Relaxed structures: Pt6TiSi2

Biaxial strain was applied to Pt6TiSi2 in the (0001) plane. Positive strain is tensile. Indices refer to the conventional cell of the ordered crystal (P-6). The atoms and the rest of the lattice relaxed, so that the only stress is the imposed one.

Pt6TiSi2 (P-6), relaxed in rSCAN (VASP):
{"group": "P-6", "cell": {"a": 6.685, "c": 3.487}, "sites": [["Pt", "3j", 0.0074, 0.2753, 0], ["Pt", "3k", 0, 0.6158, 0.5], ["Si", "1b", 0, 0, 0.5], ["Si", "1c", "1/3", "2/3", 0], ["Ti", "1e", "2/3", "1/3", 0]]}

Pt6TiSi2 (P-6), relaxed in PBE (CP2K):
{"group": "P-6", "cell": {"a": 6.757, "c": 3.485}, "sites": [["Pt", "3j", 0.0066, 0.2754, 0], ["Pt", "3k", 0.0002, 0.6159, 0.5], ["Si", "1b", 0, 0, 0.5], ["Si", "1c", "1/3", "2/3", 0], ["Ti", "1e", "2/3", "1/3", 0]]}

Pt6TiSi2 (P-6), -1% biaxial strain in the (0001) plane, relaxed in r2SCAN (VASP):
{"group": "P-6", "cell": {"a": 6.612, "c": 3.552}, "sites": [["Pt", "3j", 0.008, 0.2739, 0], ["Pt", "3k", 0.0004, 0.6155, 0.5], ["Si", "1b", 0, 0, 0.5], ["Si", "1c", "1/3", "2/3", 0], ["Ti", "1e", "2/3", "1/3", 0]]}

Pt6TiSi2 (P-6), -1% biaxial strain in the (0001) plane, relaxed in PBEsol (VASP):
{"group": "P-6", "cell": {"a": 6.629, "c": 3.473}, "sites": [["Pt", "3j", 0.0064, 0.274, 0], ["Pt", "3k", 0.0011, 0.6155, 0.5], ["Si", "1b", 0, 0, 0.5], ["Si", "1c", "1/3", "2/3", 0], ["Ti", "1e", "2/3", "1/3", 0]]}

Pt6TiSi2 (P-6), -1% biaxial strain in the (0001) plane, relaxed in rSCAN (VASP):
{"group": "P-6", "cell": {"a": 6.618, "c": 3.545}, "sites": [["Pt", "3j", 0.0085, 0.2743, 0], ["Pt", "3k", 0.3854, 0.3848, 0.5], ["Si", "1b", 0, 0, 0.5], ["Si", "1c", "1/3", "2/3", 0], ["Ti", "1e", "2/3", "1/3", 0]]}

Pt6TiSi2 (P-6), -1% biaxial strain in the (0001) plane, relaxed in PBE (CP2K):
{"group": "P-6", "cell": {"a": 6.69, "c": 3.544}, "sites": [["Pt", "3j", 0.0075, 0.274, 0], ["Pt", "3k", 0, 0.6146, 0.5], ["Si", "1b", 0, 0, 0.5], ["Si", "1c", "1/3", "2/3", 0], ["Ti", "1e", "2/3", "1/3", 0]]}

Pt6TiSi2 (P-6), -2% biaxial strain in the (0001) plane, relaxed in r2SCAN (VASP):
{"group": "P-6", "cell": {"a": 6.545, "c": 3.613}, "sites": [["Pt", "3j", 0.0093, 0.2731, 0], ["Pt", "3k", 0.3859, 0.3852, 0.5], ["Si", "1b", 0, 0, 0.5], ["Si", "1c", "1/3", "2/3", 0], ["Ti", "1e", "2/3", "1/3", 0]]}

Pt6TiSi2 (P-6), -2% biaxial strain in the (0001) plane, relaxed in PBEsol (VASP):
{"group": "P-6", "cell": {"a": 6.562, "c": 3.532}, "sites": [["Pt", "3j", 0.0073, 0.2725, 0], ["Pt", "3k", 0.001, 0.6139, 0.5], ["Si", "1b", 0, 0, 0.5], ["Si", "1c", "1/3", "2/3", 0], ["Ti", "1e", "2/3", "1/3", 0]]}

Pt6TiSi2 (P-6), -2% biaxial strain in the (0001) plane, relaxed in rSCAN (VASP):
{"group": "P-6", "cell": {"a": 6.551, "c": 3.605}, "sites": [["Pt", "3j", 0.0097, 0.2736, 0], ["Pt", "3k", 0.3868, 0.3851, 0.5], ["Si", "1b", 0, 0, 0.5], ["Si", "1c", "1/3", "2/3", 0], ["Ti", "1e", "2/3", "1/3", 0]]}

Pt6TiSi2 (P-6), -2% biaxial strain in the (0001) plane, relaxed in PBE (CP2K):
{"group": "P-6", "cell": {"a": 6.622, "c": 3.604}, "sites": [["Pt", "3j", 0.0086, 0.2729, 0], ["Pt", "3k", 0.3869, 0.3863, 0.5], ["Si", "1b", 0, 0, 0.5], ["Si", "1c", "1/3", "2/3", 0], ["Ti", "1e", "2/3", "1/3", 0]]}

Pt6TiSi2 (P-6), -3% biaxial strain in the (0001) plane, relaxed in r2SCAN (VASP):
{"group": "P-6", "cell": {"a": 6.478, "c": 3.677}, "sites": [["Pt", "3j", 0.0107, 0.2724, 0], ["Pt", "3k", 0.3875, 0.3853, 0.5], ["Si", "1b", 0, 0, 0.5], ["Si", "1c", "1/3", "2/3", 0], ["Ti", "1e", "2/3", "1/3", 0]]}

Pt6TiSi2 (P-6), -3% biaxial strain in the (0001) plane, relaxed in PBEsol (VASP):
{"group": "P-6", "cell": {"a": 6.495, "c": 3.594}, "sites": [["Pt", "3j", 0.0084, 0.2714, 0], ["Pt", "3k", 0.0002, 0.6122, 0.5], ["Si", "1b", 0, 0, 0.5], ["Si", "1c", "1/3", "2/3", 0], ["Ti", "1e", "2/3", "1/3", 0]]}

Pt6TiSi2 (P-6), -3% biaxial strain in the (0001) plane, relaxed in rSCAN (VASP):
{"group": "P-6", "cell": {"a": 6.484, "c": 3.67}, "sites": [["Pt", "3j", 0.0112, 0.2729, 0], ["Pt", "3k", 0.3884, 0.3851, 0.5], ["Si", "1b", 0, 0, 0.5], ["Si", "1c", "1/3", "2/3", 0], ["Ti", "1e", "2/3", "1/3", 0]]}

Pt6TiSi2 (P-6), -3% biaxial strain in the (0001) plane, relaxed in PBE (CP2K):
{"group": "P-6", "cell": {"a": 6.554, "c": 3.668}, "sites": [["Pt", "3j", 0.01, 0.2722, 0], ["Pt", "3k", 0.3886, 0.3867, 0.5], ["Si", "1b", 0, 0, 0.5], ["Si", "1c", "1/3", "2/3", 0], ["Ti", "1e", "2/3", "1/3", 0]]}

Pt6TiSi2 (P-6), -3% biaxial strain in the (0001) plane, other dimensions held, relaxed in r2SCAN (VASP):
{"group": "P-6", "cell": {"a": 6.478, "c": 3.495}, "sites": [["Pt", "3j", 0.0057, 0.2693, 0], ["Pt", "3k", 0.0056, 0.6134, 0.5], ["Si", "1b", 0, 0, 0.5], ["Si", "1c", "1/3", "2/3", 0], ["Ti", "1e", "2/3", "1/3", 0]]}

Pt6TiSi2 (P-6), -3% biaxial strain in the (0001) plane, other dimensions held, relaxed in PBEsol (VASP):
{"group": "P-6", "cell": {"a": 6.495, "c": 3.412}, "sites": [["Pt", "3j", 0.0047, 0.2702, 0], ["Pt", "3k", 0.0048, 0.6135, 0.5], ["Si", "1b", 0, 0, 0.5], ["Si", "1c", "1/3", "2/3", 0], ["Ti", "1e", "2/3", "1/3", 0]]}

Pt6TiSi2 (P-6), -3% biaxial strain in the (0001) plane, other dimensions held, relaxed in rSCAN (VASP):
{"group": "P-6", "cell": {"a": 6.484, "c": 3.487}, "sites": [["Pt", "3j", 0.0063, 0.27, 0], ["Pt", "3k", 0.0038, 0.6125, 0.5], ["Si", "1b", 0, 0, 0.5], ["Si", "1c", "1/3", "2/3", 0], ["Ti", "1e", "2/3", "1/3", 0]]}

Pt6TiSi2 (P-6), -3% biaxial strain in the (0001) plane, other dimensions held, relaxed in PBE (CP2K):
{"group": "P-6", "cell": {"a": 6.554, "c": 3.484}, "sites": [["Pt", "3j", 0.0056, 0.2699, 0], ["Pt", "3k", 0.0044, 0.6127, 0.5], ["Si", "1b", 0, 0, 0.5], ["Si", "1c", "1/3", "2/3", 0], ["Ti", "1e", "2/3", "1/3", 0]]}
